Crystal record: NaLiCoF4 (P4122)

The starting structure is that of Li2FeF4 (P4122), with Fe replaced by Co, and the Li on one of its sites replaced by Na.

Method
VASP relaxed the atoms and the lattice in PBE+U, with PBE PAW potentials (Li_sv, F, Na_pv, Co), a 520 eV cutoff, Gaussian smearing of 0.05 eV, U = 3.32 eV on Co d and 4×4×3 k-points along the computed cell's own vectors. r2SCAN was run once at that geometry, with no U, from the same starting spins. The spins are collinear and spin–orbit coupling is left out, so no moment has an orbital part. An atom's moment is the part within a sphere round it, so the atoms' moments needn't add up to the cell's. In a test, such moments on V to Ni lay typically 0.2 to 0.4 μB from measured ordered moments. In a test, a search of spin orders like the one below ended with antiparallel spins for three in four known antiferromagnets, and with parallel ones for seven in eight ferromagnets.

Computing times, on virtual CPUs of a shared server
Method | k-points | Work | Runs | Total CPU time
PBE+U (VASP) | 4×4×3 | 1 cell of 28 atoms, relaxed | 8 | 13 h
r2SCAN (VASP) | 4×4×3 | 1 cell of 28 atoms, fixed geometry | 1 | 2.4 h
A total includes any relaxation, mostly from another method's geometry, and further runs for band edges, spin states, other properties or references, whose cells and meshes can differ.

The PBE+U formation energy is against the pure elements, each relaxed by the same method but with no U on Co. It includes the fitted corrections of Wang et al. (2021) that the Materials Project uses: −0.462 eV for each F and −1.638 eV for each Co. In a test on known compounds, such values lay typically 0.05 eV per atom from measured enthalpies, and over 0.18 in one case of ten. It doesn't show whether the crystal is stable against other compounds.

Structure
The crystal is tetragonal (P4122). Its 28-atom cell in JSON:
{"lattice_angstrom": [[6.2582, 0.0, 0.0], [0.0, 6.2582, 0.0], [0.0, 0.0, 8.9949]], "species": ["Li", "Li", "Li", "Li", "F", "F", "F", "F", "F", "F", "F", "F", "F", "F", "F", "F", "F", "F", "F", "F", "Na", "Na", "Na", "Na", "Co", "Co", "Co", "Co"], "fractional": [[0.2687, 0.5, 0.75], [0.5, 0.2687, 0.0], [0.5, 0.7313, 0.5], [0.7313, 0.5, 0.25], [0.0299, 0.2421, 0.7687], [0.0299, 0.7579, 0.7313], [0.2421, 0.0299, 0.9813], [0.2421, 0.9701, 0.5187], [0.2458, 0.4678, 0.9824], [0.2458, 0.5322, 0.5176], [0.4678, 0.2458, 0.7676], [0.4678, 0.7542, 0.7324], [0.5322, 0.2458, 0.2324], [0.5322, 0.7542, 0.2676], [0.7542, 0.5322, 0.4824], [0.7542, 0.4678, 0.0176], [0.7579, 0.9701, 0.4813], [0.7579, 0.0299, 0.0187], [0.9701, 0.2421, 0.2313], [0.9701, 0.7579, 0.2687], [0.2523, 0.2523, 0.375], [0.2523, 0.7477, 0.125], [0.7477, 0.2523, 0.625], [0.7477, 0.7477, 0.875], [0.0, 0.2572, 0.0], [0.0, 0.7428, 0.5], [0.2572, 0.0, 0.75], [0.7428, 0.0, 0.25]]}

Spin moments in μB, in the same order of atoms:
PBE+U: 0.00 0.00 0.00 0.00 0.00 0.00 0.00 0.00 0.03 0.03 −0.03 −0.03 −0.03 −0.03 0.03 0.03 0.00 0.00 0.00 0.00 0.00 0.00 0.00 0.00 2.79 2.79 −2.79 −2.79
r2SCAN: 0.00 0.00 0.00 0.00 0.00 0.00 0.00 0.00 0.04 0.04 −0.04 −0.04 −0.04 −0.04 0.04 0.04 0.00 0.00 0.00 0.00 0.00 0.00 0.00 0.00 2.76 2.76 −2.76 −2.76

Results
Property | Method and value
Net spin moment of the 28-atom cell | PBE+U gives 0.00 μB, r2SCAN gives 0.00 μB
Formation energy | PBE+U gives −2.767 eV/atom
Volume | PBE+U gives 12.58 Å³ per atom

In PBE+U the state given has antiparallel spins that cancel, and a gap at the computed k-points. Its spins started with sizes of 4 μB on Co. The crystal was first relaxed from a start with parallel spins, and two other patterns of signs were then tried at that geometry. The lower lay 112 meV per atom of Co below the first state, so it was relaxed in its turn and is the one given. The first had parallel spins, with a net moment of 12.00 μB for this cell. An order that wasn't tried may lie lower. The relaxation kept the symmetry of the atoms and their starting spins. Any distortions of under 0.02 Å were then averaged out.